Zr2Ge2SeO (P4mm)

Zr2Ge2SeO was built from Zr2Ge2SO (P4mm; itself made from ZrSiS by substitution) by replacing S by Se.

We optimised the atoms and lattice with plane-wave PBE, keeping the symmetry. For comparison we relaxed it with the machine-learned potential MACE-MPA-0 and r2SCAN.

Computing times, on virtual CPUs of a shared Intel Xeon (Granite Rapids) server
Method | k-points | One run
PBE | 10×10×5 | 72 s on 1 CPU
r2SCAN | 10×10×5 | 53 s on 1 CPU
HSE06 | 6×6×3 | 2 min on 2 CPUs
MACE-MPA-0 | n/a | under 1 s on 1 CPU
One run is the wall time to compute the 6-atom cell from scratch, at fixed geometry with those k-points, plus any analysis of its bands, orbitals and charges, which differs between methods.

A machine-learned potential finds that this structure, once disturbed, distorts and gains at least 69 meV per atom.

Property | PBE | MACE-MPA-0 | r2SCAN
Formation energy (eV/atom) | −1.155 | −1.183 | −1.297
Volume per atom (Å³) | 17.42 | 17.35 | 17.16
Highest TO phonon at Γ (cm⁻¹) | 323 | 304 | n/a

It has no band gap in PBE.

At 0 K, PBE finds it unstable, with imaginary vibration at the zone centre (down to 154i cm⁻¹).

The crystal is tetragonal (P4mm). Its primitive cell in JSON:
{"lattice_angstrom": [[3.4922, 0.0, 0.0], [0.0, 3.4922, 0.0], [0.0, 0.0, 8.5718]], "species": ["O", "Se", "Ge", "Ge", "Zr", "Zr"], "fractional": [[0.5, 0.5, 0.6694], [0.0, 0.0, 0.3874], [0.0, 0.5, 0.9876], [0.5, 0.0, 0.9876], [0.0, 0.0, 0.721], [0.5, 0.5, 0.2469]]}